SnTaAsO6 (P312)

SnTaAsO6 was derived from PbVAsO6 (P312) by replacing Pb by Sn, then replacing V by Ta.

How was it computed?
r2SCAN: meta-GGA DFT (our DFT code), gave the structure
HSE06: hybrid DFT (our DFT code), relaxed for itself
PBEsol: plane-wave DFT (our DFT code), relaxed for itself

Computing times, on virtual CPUs of a shared AMD EPYC server
Method | k-points | One run
r2SCAN (our DFT code) | 7×7×7 | 68 s on 1 CPU
r2SCAN (VASP) | 7×7×7 | not given
PBEsol (our DFT code) | 7×7×7 | 39 s on 1 CPU
r2SCAN (our DFT code, second run) | 7×7×7 | 48 s on 1 CPU
HSE06 (our DFT code) | 7×7×7 | 90 s on 4 CPUs
HISS (our DFT code) | 7×7×7 | 88 s on 4 CPUs
One run is the wall time to compute the 9-atom cell from scratch, at fixed geometry with those k-points, plus any analysis of its bands, orbitals and charges, which differs between methods.

A machine-learned potential finds that this structure, once disturbed, distorts and gains at least 26 meV per atom.

What does the calculation predict?
Property | Method and value
Band gap (eV) | r2SCAN gives 2.01, HSE06 gives 2.65, PBEsol gives 1.56
Formation energy (eV/atom) | r2SCAN gives −1.941, HSE06 gives −1.784, PBEsol gives −1.872
Volume per atom (Å³) | r2SCAN gives 11.82, HSE06 gives 11.76, PBEsol gives 11.81
Harmonic-mean electron mass (m_e) | r2SCAN gives 0.858, HSE06 gives 0.770, PBEsol gives 0.850
Harmonic-mean hole mass (m_e) | r2SCAN gives 1.50, HSE06 gives 1.50, PBEsol gives 1.38
Highest TO phonon at Γ (cm⁻¹) | r2SCAN gives 778, HSE06 gives 793, PBEsol gives 758

In r2SCAN the gap is indirect; the valence edge is mainly O p and As s; the conduction edge is mainly Ta d, Sn s and O p.

What is known of its stability?
At 0 K, r2SCAN finds it unstable, with imaginary vibration at the zone centre (down to 185i cm⁻¹).

Where are the atoms?
The crystal is trigonal (P312). Its primitive cell in extended XYZ format, in Å:
9
Lattice="5.2432 0 0 -2.6216 4.5408 0 0 0 4.4692" pbc="T T T"
O -0.878 4.447 3.317
O -0.791 1.557 3.317
O 1.668 3.077 3.317
O -1.668 3.077 1.152
O 0.878 4.447 1.152
O 0.791 1.557 1.152
Ta 0 3.027 2.235
As 2.622 1.514 2.235
Sn 0 0 0